Relaxed structures: TaWAl2

In TaWAl2, every Al atom was replaced by Si, Cu or Ge. Each began in the structure of TaWAl2, and the atoms and the lattice relaxed within its symmetry.

TaWAl2 (Pm), relaxed in LDA (GPAW):
{"group": "Pm", "cell": {"a": 2.756, "b": 4.457, "c": 5.032, "beta": 97.12}, "sites": [["Al", "1a", 0.5578, 0, 0.5028], ["Al", "1b", 0.5955, 0.5, 0.2234], ["Ta", "1a", 0.0006, 0, 0.9993], ["W", "1b", 0.1755, 0.5, 0.7194]]}

TaWAl2 (Pm), relaxed in OFR2 (VASP):
{"group": "Pm", "cell": {"a": 2.776, "b": 4.492, "c": 5.071, "beta": 97.11}, "sites": [["Al", "1a", 0.5564, 0, 0.5023], ["Al", "1b", 0.5962, 0.5, 0.2241], ["Ta", "1a", 0.9998, 0, 0.999], ["W", "1b", 0.1769, 0.5, 0.7196]]}

TaWAl2 (Pm), relaxed in r2SCAN (our DFT code):
{"group": "Pm", "cell": {"a": 2.785, "b": 4.502, "c": 5.092, "beta": 97.21}, "sites": [["Al", "1a", 0.5573, 0, 0.5021], ["Al", "1b", 0.5952, 0.5, 0.2243], ["Ta", "1a", 0.9988, 0, 0.9989], ["W", "1b", 0.178, 0.5, 0.7197]]}

TaWAl2 (Pm), relaxed in HSE03 (our DFT code):
{"group": "Pm", "cell": {"a": 2.781, "b": 4.516, "c": 5.091, "beta": 97.15}, "sites": [["Al", "1a", 0.5542, 0, 0.502], ["Al", "1b", 0.5971, 0.5, 0.2248], ["Ta", "1a", 0.9995, 0, 0.9968], ["W", "1b", 0.1785, 0.5, 0.7214]]}

TaWAl2 (Pm), relaxed in HSE06 (our DFT code):
{"group": "Pm", "cell": {"a": 2.778, "b": 4.516, "c": 5.088, "beta": 97.14}, "sites": [["Al", "1a", 0.5536, 0, 0.5019], ["Al", "1b", 0.5976, 0.5, 0.225], ["Ta", "1a", 0.9994, 0, 0.9964], ["W", "1b", 0.1787, 0.5, 0.7216]]}

TaWSi2 (started in Amm2), relaxed in LDA (GPAW):
{"group": "Pm", "cell": {"a": 3.132, "b": 4.067, "c": 4.76, "beta": 109.2}, "sites": [["Si", "1a", 0.665, 0, 0.5265], ["Si", "1b", 0.5023, 0.5, 0.2013], ["Ta", "1a", 0.9396, 0, 0.0758], ["W", "1b", 0.2224, 0.5, 0.6413]]}

TaWSi2 (started in Amm2), relaxed in HSE03 (our DFT code):
{"group": "Pm", "cell": {"a": 3.19, "b": 4.073, "c": 4.787, "beta": 109.47}, "sites": [["Si", "1a", 0.6649, 0, 0.5259], ["Si", "1b", 0.5032, 0.5, 0.2032], ["Ta", "1a", 0.9402, 0, 0.0767], ["W", "1b", 0.2211, 0.5, 0.6392]]}

TaWSi2 (started in Amm2), relaxed in HSE06 (our DFT code):
{"group": "Pm", "cell": {"a": 3.191, "b": 4.068, "c": 4.783, "beta": 109.49}, "sites": [["Si", "1a", 0.665, 0, 0.5259], ["Si", "1b", 0.5031, 0.5, 0.2032], ["Ta", "1a", 0.9401, 0, 0.0766], ["W", "1b", 0.2211, 0.5, 0.6392]]}

TaWCu2 (Pm), relaxed in LDA (GPAW):
{"group": "Pm", "cell": {"a": 2.562, "b": 4.174, "c": 5.261, "beta": 103.92}, "sites": [["Cu", "1a", 0.644, 0, 0.4858], ["Cu", "1b", 0.5234, 0.5, 0.2423], ["Ta", "1a", 0.9079, 0, 0.0101], ["W", "1b", 0.254, 0.5, 0.7068]]}

TaWCu2 (Pm), relaxed in OFR2 (VASP):
{"group": "Pm", "cell": {"a": 2.592, "b": 4.205, "c": 5.317, "beta": 103.84}, "sites": [["Cu", "1a", 0.6436, 0, 0.4851], ["Cu", "1b", 0.524, 0.5, 0.2431], ["Ta", "1a", 0.9079, 0, 0.0089], ["W", "1b", 0.2538, 0.5, 0.7079]]}

TaWCu2 (Pm), relaxed in r2SCAN (our DFT code):
{"group": "Pm", "cell": {"a": 2.598, "b": 4.22, "c": 5.332, "beta": 103.44}, "sites": [["Cu", "1a", 0.6402, 0, 0.4852], ["Cu", "1b", 0.5267, 0.5, 0.2432], ["Ta", "1a", 0.9113, 0, 0.0086], ["W", "1b", 0.2512, 0.5, 0.7079]]}

TaWCu2 (Pm), relaxed in HSE03 (our DFT code):
{"group": "Pm", "cell": {"a": 2.611, "b": 4.224, "c": 5.386, "beta": 103.75}, "sites": [["Cu", "1a", 0.6422, 0, 0.4842], ["Cu", "1b", 0.5251, 0.5, 0.2443], ["Ta", "1a", 0.9057, 0, 0.0047], ["W", "1b", 0.2562, 0.5, 0.7119]]}

TaWCu2 (Pm), relaxed in HSE06 (our DFT code):
{"group": "Pm", "cell": {"a": 2.61, "b": 4.22, "c": 5.381, "beta": 103.69}, "sites": [["Cu", "1a", 0.6419, 0, 0.4844], ["Cu", "1b", 0.5254, 0.5, 0.2442], ["Ta", "1a", 0.9063, 0, 0.0049], ["W", "1b", 0.2557, 0.5, 0.7115]]}

TaWGe2 (Pm), unstable to distortion according to a learned potential, relaxed in LDA (GPAW):
{"group": "Pm", "cell": {"a": 2.782, "b": 4.734, "c": 5.037, "beta": 105.92}, "sites": [["Ge", "1a", 0.2275, 0, 0.5028], ["Ge", "1b", 0.597, 0.5, 0.2462], ["Ta", "1a", 0.9584, 0, 0.9728], ["W", "1b", 0.3328, 0.5, 0.7231]]}

TaWGe2 (Pm), unstable to distortion according to a learned potential, relaxed in HSE03 (our DFT code):
{"group": "Pm", "cell": {"a": 2.819, "b": 4.803, "c": 5.074, "beta": 106.1}, "sites": [["Ge", "1a", 0.2777, 0, 0.5002], ["Ge", "1b", 0.6523, 0.5, 0.25], ["Ta", "1a", 0.0071, 0, 0.9692], ["W", "1b", 0.3921, 0.5, 0.7256]]}

TaWGe2 (Pm), unstable to distortion according to a learned potential, relaxed in HSE06 (our DFT code):
{"group": "Pm", "cell": {"a": 2.817, "b": 4.801, "c": 5.066, "beta": 106.11}, "sites": [["Ge", "1a", 0.2778, 0, 0.5001], ["Ge", "1b", 0.6527, 0.5, 0.2503], ["Ta", "1a", 0.0066, 0, 0.969], ["W", "1b", 0.3922, 0.5, 0.7256]]}

TaWSi2 (Pm), held on the lattice of TaWAl2, relaxed in PBEsol (our DFT code):
{"group": "Pm", "cell": {"a": 2.775, "b": 4.49, "c": 5.074, "beta": 97.19}, "sites": [["Si", "1a", 0.6072, 0, 0.52], ["Si", "1b", 0.5138, 0.5, 0.2057], ["Ta", "1a", 0.9706, 0, 0.036], ["W", "1b", 0.2377, 0.5, 0.6833]]}

TaWSi2 (Pm), held on the lattice of TaWAl2, relaxed in LDA (GPAW):
{"group": "Pm", "cell": {"a": 2.756, "b": 4.457, "c": 5.032, "beta": 97.13}, "sites": [["Si", "1a", 0.6091, 0, 0.5212], ["Si", "1b", 0.5126, 0.5, 0.2044], ["Ta", "1a", 0.9714, 0, 0.0367], ["W", "1b", 0.2362, 0.5, 0.6827]]}

TaWSi2 (Pm), held on the lattice of TaWAl2, relaxed in HSE03 (our DFT code):
{"group": "Pm", "cell": {"a": 2.781, "b": 4.516, "c": 5.091, "beta": 97.15}, "sites": [["Si", "1a", 0.5938, 0, 0.5191], ["Si", "1b", 0.5158, 0.5, 0.2076], ["Ta", "1a", 0.9726, 0, 0.0354], ["W", "1b", 0.247, 0.5, 0.683]]}

TaWSi2 (Pm), held on the lattice of TaWAl2, relaxed in HSE06 (our DFT code):
{"group": "Pm", "cell": {"a": 2.779, "b": 4.517, "c": 5.088, "beta": 97.13}, "sites": [["Si", "1a", 0.5934, 0, 0.5193], ["Si", "1b", 0.5161, 0.5, 0.2073], ["Ta", "1a", 0.9725, 0, 0.036], ["W", "1b", 0.2472, 0.5, 0.6824]]}
